Computed properties of KLaHfBiO6 (F-43m)

KLaHfBiO6 was modelled from KLaHfFeO6 (F-43m) by replacing Fe by Bi.

Method
The geometry is from PBEsol (VASP, 520 eV cutoff) under symmetry constraints. Values from the machine-learned potential MACE-MPA-0 follow a separate relaxation.

Computing times, on virtual CPUs of a shared server
Method | k-points | One run
PBEsol (VASP) | 8×8×8 | 3.7 min on 1 CPU
MS2 (VASP) | 8×8×8 | 4.1 min on 4 CPUs
MACE-MPA-0 | n/a | under 1 s on 1 CPU
One run is the wall time to compute the 10-atom cell from scratch, at fixed geometry with those k-points, plus any analysis of its bands, orbitals and charges, which differs between methods.

A machine-learned potential finds that this structure, once disturbed, distorts and gains at least 177 meV per atom. The density of states is a broadened average over interpolated bands, and can be 20% or more from the value at the Fermi level itself.

Structure
Cubic, F-43m (No. 216), with a = 8.397 Å
O 24f (0, 0, 0.258)
K 4d (1/4, 1/4, 3/4)
Bi 4a (0, 0, 0)
La 4c (1/4, 1/4, 1/4)
Hf 4b (0, 0, 1/2)

Properties
Method | Formation energy (eV/atom) | Volume per atom (Å³) | Density of states at E_F (states/eV per atom)
PBEsol | −2.398 | 14.80 | 0.22
MACE-MPA-0 | n/a | 15.20 | n/a

It has no band gap in PBEsol, and the states at the Fermi level are mainly O p and Bi s.

Stability
At 0 K, MACE-MPA-0 finds it unstable, with imaginary vibration at the zone centre (down to 252i cm⁻¹).